Relaxed structures: Ti6Al2P

One point defect at a time was put into Ti6Al2P: P-on-Al antisite; Al-on-Ti antisite (14-fold site). The perfect cell has 54 atoms. Its lattice was held, and the atoms relaxed.

A neutral P-on-Al antisite in Ti6Al2P (P-62m), 54-atom cell, relaxed in r2SCAN:
{"group": "R3", "cell": {"a": 12.349, "c": 19.861}, "sites": [["Al", "3a", 0, 0, 0.1654], ["Al", "3a", 0, 0, 0.3252], ["Al", "3a", 0, 0, 0.6752], ["Al", "3a", 0, 0, 0.8344], ["Al", "3a", 0, 0, 0], ["Al", "9b", 0.0007, 0.3354, 0.9999], ["Al", "9b", 0.0034, 0.3365, 0.1668], ["P", "3a", 0, 0, 0.5], ["P", "9b", 0.0005, 0.6692, 0.583], ["P", "9b", 0.0009, 0.6693, 0.417], ["Ti", "9b", 0.0819, 0.8412, 0.5002], ["Ti", "9b", 0.0828, 0.5799, 0.8328], ["Ti", "9b", 0.0834, 0.581, 0.6666], ["Ti", "9b", 0.0845, 0.8374, 0.6679], ["Ti", "9b", 0.0847, 0.8368, 0.3321], ["Ti", "9b", 0.0847, 0.5811, 0.5004], ["Ti", "9b", 0.1919, 0.0686, 0.4167], ["Ti", "9b", 0.1921, 0.0692, 0.5832], ["Ti", "9b", 0.2025, 0.4589, 0.419], ["Ti", "9b", 0.203, 0.4609, 0.5839], ["Ti", "9b", 0.2035, 0.4612, 0.7498], ["Ti", "9b", 0.2036, 0.4604, 0.9141]]}

A neutral P-on-Al antisite in Ti6Al2P (P-62m), 54-atom cell, relaxed in PBEsol:
{"group": "R3", "cell": {"a": 12.25, "c": 19.77}, "sites": [["Al", "3a", 0, 0, 0.1656], ["Al", "3a", 0, 0, 0.3255], ["Al", "3a", 0, 0, 0.6747], ["Al", "3a", 0, 0, 0.8345], ["Al", "3a", 0, 0, 0.9997], ["Al", "9b", 0.0007, 0.3353, 0.0001], ["Al", "9b", 0.003, 0.3362, 0.1666], ["P", "3a", 0, 0, 0.5001], ["P", "9b", 0.0006, 0.6694, 0.5829], ["P", "9b", 0.0006, 0.6693, 0.4171], ["Ti", "9b", 0.0821, 0.8415, 0.5001], ["Ti", "9b", 0.0828, 0.5798, 0.8329], ["Ti", "9b", 0.0833, 0.581, 0.6666], ["Ti", "9b", 0.0845, 0.8372, 0.668], ["Ti", "9b", 0.0847, 0.5813, 0.5003], ["Ti", "9b", 0.0848, 0.8366, 0.3322], ["Ti", "9b", 0.1923, 0.0704, 0.417], ["Ti", "9b", 0.1927, 0.0708, 0.5828], ["Ti", "9b", 0.2038, 0.458, 0.4188], ["Ti", "9b", 0.2039, 0.4595, 0.5838], ["Ti", "9b", 0.2048, 0.4591, 0.9143], ["Ti", "9b", 0.2051, 0.4604, 0.7498]]}

A neutral Al-on-Ti antisite (14-fold site) in Ti6Al2P (P-62m), 54-atom cell, relaxed in r2SCAN:
54
Lattice="-3.5648 6.1745 -6.6203 -3.5648 -6.1745 -6.6203 -7.1297 0 6.6203" pbc="T T T"
P -7.129 -0.001 -11.573
Ti -6.216 -1.582 -9.902
Ti -8.947 -0.001 -9.91
Ti -6.22 1.573 -9.91
Ti -4.937 -3.797 -8.302
Ti -11.495 0.012 -8.277
P -7.153 0.04 -8.268
Ti -4.957 3.786 -8.277
Al -6.189 -1.629 -6.618
Ti -8.95 -0.004 -6.616
Ti -6.216 1.574 -6.616
Al -10.699 2.057 -6.613
Al -3.568 2.06 -6.625
Al -7.126 4.119 -6.613
Ti -4.936 -3.8 -4.951
Ti -8.512 -2.398 -4.983
Ti -11.502 0.002 -4.96
P -7.152 0.039 -4.963
Ti -4.361 -0.002 -4.983
Ti -8.522 2.412 -4.956
Ti -4.945 3.787 -4.96
Ti -9.781 -4.595 -3.319
Al -7.127 -4.113 -3.332
Al -10.696 -2.055 -3.303
Al -3.569 -2.059 -3.332
Ti -6.215 -1.584 -3.339
Ti -8.951 0.003 -3.321
Ti -1.824 -0.001 -3.319
Ti -6.222 1.579 -3.321
Al -10.697 2.056 -3.295
Al -3.567 2.061 -3.303
Al -7.127 4.117 -3.295
Ti -9.785 4.598 -3.31
Ti -4.959 -3.76 -1.656
Ti -8.51 -2.396 -1.665
P -7.124 -0.01 -1.663
Ti -4.364 -0.002 -1.665
Ti -11.492 -0.008 -1.64
Ti -8.512 2.395 -1.65
Ti -4.942 3.774 -1.64
Ti -9.788 -4.594 0.004
Al -10.682 -2.073 -0.003
Ti -6.218 -1.579 0
Ti -8.957 -0.009 -0.009
Ti -1.822 0.006 0.004
Ti -6.208 1.578 -0.009
Al -3.559 2.04 -0.003
Al -7.129 4.12 -0.005
Ti -9.787 4.602 -0.001
P -7.131 0.002 1.648
Ti -8.516 -2.399 1.663
Ti -4.359 0.001 1.663
Ti -8.515 2.399 1.651
P -7.134 0.007 4.96

A neutral Al-on-Ti antisite (14-fold site) in Ti6Al2P (P-62m), 54-atom cell, relaxed in PBEsol:
54
Lattice="-3.5362 6.1248 -6.5901 -3.5362 -6.1248 -6.5901 -7.0723 0 6.5901" pbc="T T T"
P -7.071 -0.003 -11.517
Ti -6.168 -1.567 -9.853
Ti -8.876 -0.002 -9.865
Ti -6.169 1.561 -9.865
Ti -4.884 -3.791 -8.254
Ti -11.426 0.011 -8.241
P -7.098 0.044 -8.231
Ti -4.905 3.776 -8.241
Al -6.14 -1.615 -6.586
Ti -8.884 -0.004 -6.586
Ti -6.163 1.567 -6.586
Al -10.614 2.041 -6.584
Al -7.069 4.087 -6.584
Ti -8.437 -2.361 -4.96
Ti -4.345 0.002 -4.96
Ti -4.883 -3.792 -4.933
Ti -11.431 0 -4.934
P -7.098 0.044 -4.94
Ti -8.443 2.375 -4.934
Ti -4.893 3.775 -4.934
Ti -9.705 -4.561 -3.303
Al -7.071 -4.081 -3.321
Al -10.611 -2.04 -3.283
Al -3.539 -2.041 -3.321
Ti -6.167 -1.569 -3.327
Ti -8.88 0.004 -3.307
Ti -1.806 -0.001 -3.303
Ti -6.172 1.568 -3.307
Al -10.61 2.041 -3.281
Al -3.536 2.044 -3.283
Al -7.071 4.085 -3.281
Ti -9.706 4.561 -3.296
Ti -4.908 -3.748 -1.653
Ti -8.428 -2.357 -1.66
P -7.067 -0.009 -1.658
Ti -4.354 -0.004 -1.66
Ti -11.42 -0.005 -1.631
Ti -8.432 2.356 -1.645
Ti -4.894 3.763 -1.631
Ti -9.709 -4.562 0.006
Al -10.59 -2.055 -0.003
Ti -6.168 -1.567 -0.005
Ti -8.882 -0.006 -0.011
Ti -1.803 0.003 0.006
Ti -6.162 1.564 -0.011
Al -10.609 2.045 -0.004
Al -3.533 2.019 -0.003
Al -7.075 4.085 -0.004
Ti -9.708 4.566 0.003
P -7.073 0 1.64
Ti -8.434 2.358 1.646
Ti -8.433 -2.357 1.654
Ti -4.35 0 1.654
P -7.075 0.004 4.938
